Rh3Co4Ag (Pmm2)

This crystal was built from Rh3Co4Ni (Pmm2; itself made from Co by substitution) by replacing Ni by Ag.

Method
Structure relaxed by r2SCAN in the program VASP. Relaxed separately: PBEsol (VASP) and the machine-learned potential SevenNet-0.

Computing times, on virtual CPUs of a shared Intel Xeon server
Method | k-points | One run
r2SCAN (VASP) | 14×9×4 | 6.1 min on 16 CPUs
PBEsol (VASP) | 14×9×4 | 3.4 min on 8 CPUs
SevenNet-0 | n/a | under 1 s on 1 CPU
One run is the wall time to compute the 8-atom cell from scratch, at fixed geometry with those k-points, plus any analysis of its bands, orbitals and charges, which differs between methods.

r2SCAN tends to overstate a metal's moments. The density of states is a broadened average over interpolated bands, and can be 20% or more from the value at the Fermi level itself. The spins were started parallel, and another order may lie lower.

Structure
{"space_group": "Pmm2 (No. 25)", "abc_angstrom": [2.694, 4.283, 9.01], "angles": [90, 90, 90], "sites": [["Co", "1b", 0, 0.5, 0.853], ["Co", "1a", 0, 0, 0.6736], ["Co", "1d", 0.5, 0.5, 0.0783], ["Co", "1a", 0, 0, 0.159], ["Ag", "1d", 0.5, 0.5, 0.5953], ["Rh", "1c", 0.5, 0, 0.9133], ["Rh", "1b", 0, 0.5, 0.3158], ["Rh", "1c", 0.5, 0, 0.4117]]}

Properties
Property | r2SCAN | PBEsol | SevenNet-0
Formation energy (eV/atom) | 0.128 | 0.177 | 0.169
Spin moment per atom (μB) | 1.32 | 1.06 | n/a
Volume per atom (Å³) | 12.99 | 12.52 | 13.16
Bulk modulus (GPa) | n/a | n/a | 172
Density of states at E_F (states/eV per atom) | 0.82 | 1.21 | n/a

It has no band gap in r2SCAN, and the states at the Fermi level are mainly Co d and Rh d.

Stability
At 0 K, SevenNet-0 finds no imaginary vibration in a supercell of 64 atoms. In r2SCAN it is unstable against its elements.